PtRhCu2 (R3m)

PtRhCu2 was modelled from PtNiCu2 (R3m; itself made from Cu by substitution) by replacing Ni by Rh.

How was it computed?
The geometry is from PBEsol (Quantum ESPRESSO, 45 Ry cutoff) under symmetry constraints. Values from the machine-learned potential SevenNet-l3i5 and optB88-vdW (VASP) follow a separate relaxation.

Computing times, on virtual CPUs of a shared server
Method | k-points | One run
PBEsol (Quantum ESPRESSO) | 17×17×17 | 3 min on 8 CPUs
optB88-vdW (VASP) | 17×17×17 | not given
LAK (VASP) | 17×17×17 | not given
SevenNet-l3i5 | n/a | under 1 s on 1 CPU
One run is the wall time to compute the 4-atom cell from scratch, at fixed geometry with those k-points, plus any analysis of its bands, orbitals and charges, which differs between methods.

The density of states is a broadened average over interpolated bands, and can be 20% or more from the value at the Fermi level itself. The Fermi velocity is from interpolated bands, which at times puts it 10 to 20% too low.

Where are the atoms?
The crystal is trigonal (R3m). Its primitive cell in POSCAR format:
PtRhCu2
1.0
0 1.3293 -2.3025
0 -2.6586 0
-8.493 0 1.535
Rh Cu Pt
1 2 1
Direct
0.4918 0.7459 0.2377
0.9947 0.9974 0.9921
0.5078 0.2539 0.7616
0.0057 0.5029 0.5086

What does the calculation predict?
Property | PBEsol | SevenNet-l3i5 | optB88-vdW
Formation energy (eV/atom) | 0.007 | −0.017 | 0.002
Volume per atom (Å³) | 13.00 | 13.67 | 13.64
Bulk modulus (GPa) | n/a | 195 | n/a
Density of states at E_F (states/eV per atom) | 1.06 | n/a | 1.12
Mean Fermi velocity (10⁵ m/s) | 3.4 | n/a | 3.3

It has no band gap in PBEsol, and the states at the Fermi level are mainly Rh d and Pt d.

What is known of its stability?
At 0 K, SevenNet-l3i5 finds no imaginary vibration in a supercell of 64 atoms.